Relaxed structures: MnFe2Ni

Films of MnFe2Ni with (11-20) faces were cut to different thicknesses. Each has the bulk's composition, and bare surfaces. The in-plane lattice was held at the bulk's, and all atoms relaxed.

The (11-20) surface of MnFe2Ni (R-3m), 3.6 Å film, spin-polarized, relaxed in PBEsol (doubtful):
12
Lattice="8.1549 -0.0026 0 -0.7259 4.155 0 0 0 15.4318" pbc="T T F"
Mn -0.363 2.078 6.36
Fe 1.923 1.046 6.536
Fe 5.506 3.107 6.536
Ni 4.077 -0.001 6.553
Mn 0 0 7.716
Fe 5.905 1.017 7.716
Ni 3.714 2.076 7.716
Fe 1.524 3.136 7.716
Ni 4.077 -0.001 8.879
Fe 1.923 1.046 8.895
Fe 5.506 3.107 8.895
Mn -0.363 2.078 9.072

The (11-20) surface of MnFe2Ni (R-3m), 3.6 Å film, spin-polarized, relaxed in r2SCAN (doubtful):
12
Lattice="8.4474 -0.0516 0 -0.7768 4.4465 0 0 0 15.4318" pbc="T T F"
Mn -0.388 2.223 6.311
Fe 2.065 1.104 6.521
Fe 5.605 3.291 6.521
Ni 4.224 -0.026 6.6
Mn 0 0 7.716
Fe 6.099 1.124 7.716
Ni 3.835 2.197 7.716
Fe 1.571 3.271 7.716
Ni 4.224 -0.026 8.832
Fe 2.065 1.104 8.911
Fe 5.605 3.291 8.911
Mn -0.388 2.223 9.121

The (11-20) surface of MnFe2Ni (R-3m), 4.9 Å film, spin-polarized, relaxed in PBEsol (doubtful):
16
Lattice="8.1549 -0.0026 0 -0.7259 4.155 0 0 0 16.6477" pbc="T T F"
Fe 1.918 1.068 6.495
Mn -0.363 2.078 6.527
Fe 5.511 3.085 6.495
Ni 4.077 -0.001 6.559
Mn 0 0 7.592
Fe 5.916 1.001 7.712
Ni 3.714 2.076 7.665
Fe 1.513 3.151 7.712
Fe 1.875 1.073 8.936
Fe 5.553 3.079 8.936
Ni 4.077 -0.001 8.983
Mn -0.363 2.078 9.055
Mn 0 0 10.121
Ni 3.714 2.076 10.089
Fe 5.874 1.007 10.153
Fe 1.555 3.145 10.153

The (11-20) surface of MnFe2Ni (R-3m), 4.9 Å film, spin-polarized, relaxed in r2SCAN (doubtful):
16
Lattice="8.4474 -0.0516 0 -0.7768 4.4465 0 0 0 16.6477" pbc="T T F"
Mn -0.388 2.223 6.206
Fe 2.07 1.073 6.45
Fe 5.601 3.322 6.45
Ni 4.224 -0.026 6.647
Mn 0 0 7.608
Ni 3.835 2.197 7.638
Fe 6.067 1.139 7.665
Fe 1.603 3.256 7.665
Ni 4.224 -0.026 9.01
Fe 1.992 1.033 8.983
Mn -0.388 2.223 9.04
Fe 5.679 3.362 8.983
Ni 3.835 2.197 10.001
Fe 5.989 1.099 10.198
Fe 1.681 3.296 10.198
Mn 0 0 10.441

The (11-20) surface of MnFe2Ni (R-3m), 6.1 Å film, spin-polarized, relaxed in PBEsol (doubtful):
20
Lattice="8.1549 -0.0026 0 -0.7259 4.155 0 0 0 17.8636" pbc="T T F"
Mn -0.363 2.078 6.428
Fe 1.91 1.031 6.496
Fe 5.519 3.122 6.496
Ni 4.077 -0.001 6.559
Mn 0 0 7.721
Fe 5.929 1.007 7.687
Ni 3.714 2.076 7.681
Fe 1.5 3.146 7.687
Ni 4.077 -0.001 8.932
Fe 1.833 1.045 8.932
Mn -0.363 2.078 8.932
Fe 5.596 3.107 8.932
Mn 0 0 10.143
Fe 5.929 1.007 10.177
Ni 3.714 2.076 10.183
Fe 1.5 3.146 10.177
Ni 4.077 -0.001 11.304
Fe 1.91 1.031 11.368
Mn -0.363 2.078 11.436
Fe 5.519 3.122 11.368

The (11-20) surface of MnFe2Ni (R-3m), 6.1 Å film, spin-polarized, relaxed in r2SCAN (doubtful):
20
Lattice="8.4474 -0.0516 0 -0.7768 4.4465 0 0 0 17.8636" pbc="T T F"
Mn -0.388 2.223 6.14
Fe 2.094 1.122 6.422
Fe 5.576 3.273 6.422
Ni 4.224 -0.026 6.603
Mn 0 0 7.539
Fe 6.072 1.118 7.629
Fe 1.599 3.276 7.629
Ni 3.835 2.197 7.695
Ni 4.224 -0.026 8.932
Fe 1.969 1.046 8.932
Mn -0.388 2.223 8.932
Fe 5.701 3.349 8.932
Fe 6.072 1.118 10.234
Ni 3.835 2.197 10.168
Fe 1.599 3.276 10.234
Mn 0 0 10.325
Ni 4.224 -0.026 11.261
Fe 2.094 1.122 11.441
Fe 5.576 3.273 11.441
Mn -0.388 2.223 11.723

The (11-20) surface of MnFe2Ni (R-3m), 7.3 Å film, spin-polarized, relaxed in PBEsol (doubtful):
24
Lattice="8.1549 -0.0026 0 -0.7259 4.155 0 0 0 19.0795" pbc="T T F"
Mn -0.363 2.078 6.392
Fe 1.894 0.991 6.532
Fe 5.535 3.161 6.532
Ni 4.077 -0.001 6.568
Fe 5.929 1.028 7.712
Ni 3.714 2.076 7.669
Fe 1.5 3.124 7.712
Mn 0 0 7.759
Fe 1.825 1.036 8.917
Mn -0.363 2.078 8.927
Fe 5.604 3.117 8.917
Ni 4.077 -0.001 8.95
Ni 3.714 2.076 10.129
Mn 0 0 10.153
Fe 5.967 1.039 10.162
Fe 1.462 3.113 10.162
Mn -0.363 2.078 11.32
Ni 4.077 -0.001 11.411
Fe 1.863 1.047 11.367
Fe 5.566 3.106 11.367
Fe 5.898 1.084 12.547
Ni 3.714 2.076 12.512
Fe 1.531 3.069 12.547
Mn 0 0 12.688

The (11-20) surface of MnFe2Ni (R-3m), 7.3 Å film, spin-polarized, relaxed in r2SCAN (doubtful):
24
Lattice="8.4474 -0.0516 0 -0.7768 4.4465 0 0 0 19.0795" pbc="T T F"
Mn -0.388 2.223 6.052
Fe 2.115 1.123 6.362
Fe 5.555 3.272 6.362
Ni 4.224 -0.026 6.611
Mn 0 0 7.44
Fe 6.071 1.125 7.583
Fe 1.599 3.27 7.583
Ni 3.835 2.197 7.669
Fe 1.981 1.029 8.878
Mn -0.388 2.223 8.864
Fe 5.69 3.366 8.878
Ni 4.224 -0.026 8.962
Ni 3.835 2.197 10.117
Mn 0 0 10.215
Fe 6.078 1.143 10.201
Fe 1.593 3.252 10.201
Ni 4.224 -0.026 11.411
Fe 1.988 1.046 11.497
Fe 5.683 3.348 11.497
Mn -0.388 2.223 11.64
Ni 3.835 2.197 12.468
Fe 5.944 1.049 12.717
Fe 1.727 3.346 12.717
Mn 0 0 13.028
